WSn4S10 (P-3m1)

This crystal was derived from MoSn4S10 (P-3m1; itself made from SnS2 by substitution) by replacing Mo by W.

rVV10: plane-wave DFT (our DFT code), gave the structure

Computing times, on virtual CPUs of a shared Intel Xeon (Granite Rapids) server
Method | k-points | One run
rVV10 (our DFT code) | 10×10×1 | 83 s on 1 CPU
r2SCAN+rVV10 (VASP) | 10×10×1 | not given
HSE06 (our DFT code) | 6×6×1 | 4.1 min on 2 CPUs
One run is the wall time to compute the 15-atom cell from scratch, at fixed geometry with those k-points, plus any analysis of its bands, orbitals and charges, which differs between methods.

A machine-learned potential finds that this structure, once disturbed, distorts and gains at least 29 meV per atom. The density of states is a broadened average over interpolated bands, and can be 20% or more from the value at the Fermi level itself. The formation energy's elemental references include the S8 molecule. The geometry comes from the rVV10 functional, which tends to make lattice constants too large, by up to about 3%.

The crystal is trigonal (P-3m1). Its primitive cell in POSCAR format:
WSn4S10
1.0
3.6583 0 0
-1.8291 3.1682 0
0 0 29.2364
S W Sn
10 1 4
Direct
0.3333 0.6667 0.7462
0.6667 0.3333 0.8462
0.3333 0.6667 0.95
0.6667 0.3333 0.05
0.3333 0.6667 0.1538
0.6667 0.3333 0.2538
0.3333 0.6667 0.3576
0.6667 0.3333 0.4533
0.3333 0.6667 0.5467
0.6667 0.3333 0.6424
0 0 0.5
0 0 0.6943
0 0 0.8981
0 0 0.1019
0 0 0.3057

Property | rVV10
Formation energy (eV/atom) | −0.469
Volume per atom (Å³) | 22.59
Density of states within 0.4 eV of E_F (states/eV per atom) | 0.19

It has no band gap in rVV10, and the states at the Fermi level are mainly W d and S p.